Relaxed structures: PdSi

One point defect at a time was put into PdSi: Si vacancy; Si-on-Pd antisite. The perfect cell has 32 atoms. Its lattice was held, and the atoms relaxed.

A neutral Si vacancy in PdSi (Pnma), 32-atom cell, relaxed in r2SCAN (VASP):
31
Lattice="-5.5699 0 -6.1243 5.5699 0 -6.1243 5.5699 -6.9397 0" pbc="T T T"
Pd -0.007 -0.875 -11.057
Pd 2.758 -4.337 -10.365
Si 6.565 -6.064 -9.631
Si 0.911 -2.669 -9.597
Si 4.577 -4.337 -8.739
Si -0.98 -0.942 -8.734
Pd 2.793 -6.076 -8.012
Pd 8.361 -6.133 -7.996
Pd 2.793 -2.598 -8.012
Pd 5.565 -6.103 -7.318
Pd 0.069 -2.6 -7.268
Pd 5.565 -2.572 -7.318
Si 1.78 -4.337 -6.569
Si 7.403 -4.337 -6.64
Si -3.781 -0.854 -6.57
Si 1.789 -0.881 -6.57
Si 9.341 -6.065 -5.708
Si -1.799 -2.61 -5.708
Si 3.803 -6.04 -5.645
Si 3.803 -2.634 -5.645
Pd -0.049 -4.337 -4.952
Pd 5.611 -4.337 -5
Pd -0.007 -0.86 -4.933
Pd 2.767 -4.337 -4.28
Pd -2.798 -0.857 -4.252
Pd 2.772 -0.878 -4.252
Si 6.481 -6.006 -3.473
Si 0.995 -2.61 -3.507
Si -0.98 -0.793 -2.609
Pd 2.791 -2.542 -1.872
Pd 5.639 -6.075 -1.143

A neutral Si-on-Pd antisite in PdSi (Pnma), 32-atom cell, relaxed in r2SCAN (VASP):
32
Lattice="-5.5699 0 -6.1243 5.5699 0 -6.1243 5.5699 -6.9397 0" pbc="T T T"
Pd -0.016 -0.881 -11.09
Pd 2.764 -4.329 -10.34
Si 6.571 -6.072 -9.647
Si 0.982 -2.61 -9.637
Si 4.602 -4.356 -8.746
Si -0.968 -0.849 -8.746
Pd 2.777 -6.072 -8.01
Pd 2.824 -2.643 -8.033
Si 8.319 -6.072 -7.855
Pd 5.587 -6.072 -7.328
Pd 0.037 -2.562 -7.291
Pd 5.606 -2.643 -7.291
Si 1.794 -4.334 -6.586
Si -3.776 -0.87 -6.586
Si 7.428 -4.287 -6.541
Si 1.858 -0.918 -6.541
Si 3.738 -6.072 -5.691
Si -1.811 -2.614 -5.707
Si 3.759 -2.591 -5.707
Si 9.35 -6.072 -5.573
Pd 5.544 -4.379 -4.959
Pd -0.016 -4.324 -4.966
Pd -0.026 -0.826 -4.959
Pd 2.768 -4.291 -4.27
Pd -2.802 -0.913 -4.27
Pd 2.765 -0.876 -4.215
Si 6.527 -6.072 -3.49
Si 0.982 -2.595 -3.513
Si 4.602 -4.267 -2.639
Si -0.968 -0.938 -2.639
Pd 2.824 -2.561 -1.909
Pd 5.494 -6.072 -1.203
